Crystal record: Ti3PtS3Se5 (P3m1)

Ti3PtS3Se5 was derived from Sn3PtS3Se5 (P3m1; itself made from SnSe2 by substitution) by replacing Sn by Ti.

Our DFT code relaxed the cell in r2SCAN+rVV10, with our DFT code's soft PAW datasets, plane waves to 500 eV, Gaussian smearing of 0.1 eV. That geometry also served for the hybrid HSE06 (our DFT code) and rev-vdW-DF2 (VASP). A copy was also relaxed with rVV10 (our DFT code).

Computing times, on virtual CPUs of a shared AMD EPYC server
Method | k-points | One run
r2SCAN+rVV10 (our DFT code) | 10×10×2 | 1.8 min on 1 CPU
r2SCAN+rVV10 (VASP) | 10×10×2 | not given
rVV10 (our DFT code) | 10×10×2 | 66 s on 1 CPU
rev-vdW-DF2 (VASP) | 10×10×2 | not given
r2SCAN (our DFT code) | 10×10×2 | 65 s on 1 CPU
HSE06 (our DFT code) | 10×10×2 | 84 s on 8 CPUs
HSE06 (VASP) | 10×10×2 | not given
PBEsol+DMFT (w2dynamics) | 12×12×2 | not given
One run is the wall time to compute the 12-atom cell from scratch, at fixed geometry with those k-points, plus any analysis of its bands, orbitals and charges, which differs between methods. HSE06 (VASP) takes its exact exchange from every second k-point along each axis. DMFT's k-points and times are for primitive cells, which can have fewer atoms, and one run covers its bands and all the iterations of its loop.

The formation energy's elemental references include the S8 molecule. HSE06 tends to make a metal's bands too wide and its moments too large, so a GGA is often nearer to measurement. The density of states is a broadened average over interpolated bands, and can be 20% or more from the value at the Fermi level itself.

Property | Method and value
Formation energy (eV/atom) | r2SCAN+rVV10 gives −1.166, rVV10 gives −0.993
Volume per atom (Å³) | r2SCAN+rVV10 gives 21.12, rVV10 gives 21.52
Density of states within 0.4 eV of E_F (states/eV per atom) | r2SCAN+rVV10 gives 0.26, HSE06 gives 0.14, rVV10 gives 0.37, rev-vdW-DF2 gives 0.33

It has no band gap in r2SCAN+rVV10, and the states at the Fermi level are mainly Ti d. It has none in HSE06 either. VdW-DF2 in the program VASP disagrees on the volume per atom, giving 23.72 Å³. Dynamical mean-field theory (PBEsol+DMFT in w2dynamics; U = 3.7 eV and J = 0.57 eV on Ti d; a static U of 3 eV on S p and 3 eV on Se p) describes the paramagnet at 600 K. Such results depend on U and J, and some true Mott insulators stay metals. The paramagnet is a Fermi liquid. It has a mass enhancement of 1.1 and no large unscreened d moment.

The crystal is trigonal (P3m1). Its primitive cell in extended XYZ format, in Å:
12
Lattice="3.5354 0 0 -1.7677 3.0618 0 0 0 23.4135" pbc="T T T"
S 1.768 1.021 4.526
S 1.768 1.021 16.06
S 0 2.041 13.123
Se 0 2.041 1.634
Se 1.768 1.021 10.248
Se 0 2.041 7.173
Se 1.768 1.021 21.997
Se 0 2.041 18.935
Ti 0 0 0.112
Ti 0 0 11.816
Ti 0 0 17.369
Pt 0 0 5.781